Relaxed structures: Fe

In pure Fe, every Fe atom was replaced by V, Ni or Mo. Each began in the structure of Fe, and the atoms and the lattice relaxed within its symmetry.

Fe (Im-3m), spin-polarized, relaxed in LDA (CP2K):
{"group": "Im-3m", "cell": {"a": 2.769}, "sites": [["Fe", "2a", 0, 0, 0]]}

V (Im-3m), relaxed in PW91 (GPAW):
{"group": "Im-3m", "cell": {"a": 2.999}, "sites": [["V", "2a", 0, 0, 0]]}

Ni (Im-3m), spin-polarized, unstable to distortion according to a learned potential, relaxed in PW91 (GPAW):
{"group": "Im-3m", "cell": {"a": 2.8}, "sites": [["Ni", "2a", 0, 0, 0]]}
